Computed properties of TaVGe (Imma)

TaVGe was modelled from TaVGa (Imma) by replacing Ga by Ge.

Method
The geometry is from r2SCAN (our DFT code, 500 eV cutoff) under symmetry constraints. Values from the hybrid HSE06 (our DFT code) and PBEsol (our DFT code) follow a separate relaxation.

Computing times, on virtual CPUs of a shared AMD EPYC server
Method | k-points | One run
r2SCAN (our DFT code) | 10×10×10 | 89 s on 1 CPU
r2SCAN (GPAW) | 10×10×10 | not given
PBEsol (our DFT code) | 10×10×10 | 65 s on 1 CPU
MS0 (VASP) | 10×10×10 | not given
r2SCAN+SOC (our DFT code) | 10×10×10 | 2.1 min on 2 CPUs
HSE06 (our DFT code) | 8×8×8 | 50 s on 6 CPUs
PBEsol+DMFT (w2dynamics) | 10×10×10 | not given
One run is the wall time to compute the 6-atom cell from scratch, at fixed geometry with those k-points, plus any analysis of its bands, orbitals and charges, which differs between methods. DMFT's k-points and times are for primitive cells, which can have fewer atoms, and one run covers its bands and all the iterations of its loop.

HSE06 tends to make a metal's bands too wide and its moments too large, so a GGA is often nearer to measurement. The density of states is a broadened average over interpolated bands, and can be 20% or more from the value at the Fermi level itself. The k-mesh alone can make changes of about 3% in the density of states, so its trend here is hardly resolved.

Structure
The crystal is orthorhombic (Imma). Its primitive cell in JSON:
{"lattice_angstrom": [[-2.4713, 3.5219, -2.5832], [2.4713, 3.5219, 2.5832], [2.4713, -3.5219, -2.5832]], "species": ["V", "V", "Ge", "Ge", "Ta", "Ta"], "fractional": [[0.0, 0.5, 0.0], [0.0, 0.0, 0.5], [0.5, 0.0, 0.5], [0.0, 0.0, 0.0], [0.3745, 0.6245, 0.75], [0.6255, 0.3755, 0.25]]}

Properties
Property | Method and value
Formation energy (eV/atom) | r2SCAN gives −0.279, HSE06 gives −0.367, PBEsol gives −0.298
Volume per atom (Å³) | r2SCAN gives 14.99, HSE06 gives 14.91, PBEsol gives 14.73
Bulk modulus (GPa) | HSE06 gives 211, PBEsol gives 205
Density of states at E_F (states/eV per atom) | r2SCAN gives 0.65, HSE06 gives 0.38, PBEsol gives 0.72
Shear modulus (GPa) | HSE06 gives 104, PBEsol gives 91

It has no band gap in r2SCAN, and the states at the Fermi level are mainly V d and Ta d. It has none in HSE06 either. Dynamical mean-field theory (PBEsol+DMFT in w2dynamics; U = 4.9 eV and J = 0.64 eV on V d) describes the paramagnet at 600 K. Such results depend on U and J. The paramagnet is a Fermi liquid. It has a mass enhancement of 1.1 and no large unscreened d moment.

Stability
At 0 K, PBEsol finds no imaginary vibration at the zone centre.